Relaxed structures: Mg2Sn

Biaxial strain was applied to Mg2Sn in the (001) plane. Positive strain is tensile. The atoms and the rest of the lattice relaxed, so that the only stress is the imposed one.

Mg2Sn (Fm-3m), -1% biaxial strain in the (001) plane, relaxed in PBEsol:
{"group": "I4/mmm", "cell": {"a": 4.723, "c": 6.796}, "sites": [["Mg", "4d", 0, 0.5, 0.25], ["Sn", "2a", 0, 0, 0]]}

Mg2Sn (Fm-3m), +1% biaxial strain in the (001) plane, relaxed in PBEsol:
{"group": "I4/mmm", "cell": {"a": 4.818, "c": 6.695}, "sites": [["Mg", "4d", 0, 0.5, 0.25], ["Sn", "2a", 0, 0, 0]]}

Mg2Sn (Fm-3m), +2% biaxial strain in the (001) plane, relaxed in PBEsol:
{"group": "I4/mmm", "cell": {"a": 4.866, "c": 6.644}, "sites": [["Mg", "4d", 0, 0.5, 0.25], ["Sn", "2a", 0, 0, 0]]}

Mg2Sn (Fm-3m), +2% biaxial strain in the (001) plane, relaxed in r2SCAN:
{"group": "I4/mmm", "cell": {"a": 4.877, "c": 6.684}, "sites": [["Mg", "4d", 0, 0.5, 0.25], ["Sn", "2a", 0, 0, 0]]}

Mg2Sn (Fm-3m), +2% biaxial strain in the (001) plane, other dimensions held, relaxed in PBEsol:
{"group": "I4/mmm", "cell": {"a": 4.866, "c": 6.746}, "sites": [["Mg", "4d", 0, 0.5, 0.25], ["Sn", "2a", 0, 0, 0]]}
